Computed properties of LaTl2BiSe4 (P2/m)

This crystal was built from LaIn2BiSe4 (P2/m) by replacing In by Tl.

How was it computed?
VASP relaxed the cell in r2SCAN, with PBE PAW potentials (Se, La, Tl_d, Bi_d), a 450 eV cutoff, Gaussian smearing of 0.02 eV. That geometry also served for G0W0@r2SCAN (VASP). A copy was also relaxed with PBEsol (VASP).

Computing times, on virtual CPUs of a shared Intel Xeon server
Method | k-points | One run
r2SCAN (VASP) | 4×6×3 | 5.4 min on 1 CPU
PBEsol (VASP) | 4×6×3 | 3.4 min on 1 CPU
rSCAN (VASP) | 4×6×3 | 10 min on 1 CPU
PBEsol0 (VASP) | 2×3×2 | 2.5 min on 4 CPUs
HSE06 (VASP) | 2×4×2 | 3.8 min on 16 CPUs
G0W0@r2SCAN (VASP) | 3×4×2 | 50 min on 16 CPUs
evGW0@r2SCAN (VASP) | 2×3×2 | 17 min on 16 CPUs
One run is the wall time to compute the 8-atom cell from scratch, at fixed geometry with those k-points, plus any analysis of its bands, orbitals and charges, which differs between methods. Semilocal runs correct the energies, forces and stresses of HSE06 (VASP) for a coarse k-mesh, and a single run's time leaves them out.

The G0W0@r2SCAN gap is rough, as its basis and k-mesh aren't fully converged. Spin-orbit coupling is left out of the properties listed below, though the crystal holds Bi and Tl.

Where are the atoms?
The crystal is monoclinic (P2/m). Its primitive cell in JSON:
{"lattice_angstrom": [[-2.3971, 7.1277, 0.0], [0.0, 0.0, 4.3485], [8.0647, 0.0503, 0.0]], "species": ["Se", "Se", "Se", "Se", "Tl", "Tl", "La", "Bi"], "fractional": [[0.2654, 0.0, 0.7858], [0.7346, 0.0, 0.2142], [0.2416, 0.5, 0.2141], [0.7584, 0.5, 0.7859], [0.0, 0.5, 0.5], [0.5, 0.0, 0.5], [0.0, 0.0, 0.0], [0.5, 0.5, 0.0]]}

What does the calculation predict?
Band gap (eV): r2SCAN gives 0.87, G0W0@r2SCAN gives 1.14, PBEsol gives 0.36
Formation energy (eV/atom): r2SCAN gives −1.083, PBEsol gives −0.898
Volume per atom (Å³): r2SCAN gives 31.31, PBEsol gives 29.88
Bulk modulus (GPa): r2SCAN gives 39, PBEsol gives 41

In r2SCAN the gap is indirect; the valence edge is mainly Se p and Tl s. The self-consistent evGW0@r2SCAN in the program VASP gives a band gap of 1.11 eV. The hybrid PBEsol0 in the program VASP disagrees on the band gap, giving 1.58 eV.

What is known of its stability?
At 0 K, PBEsol finds no imaginary vibration at the zone centre.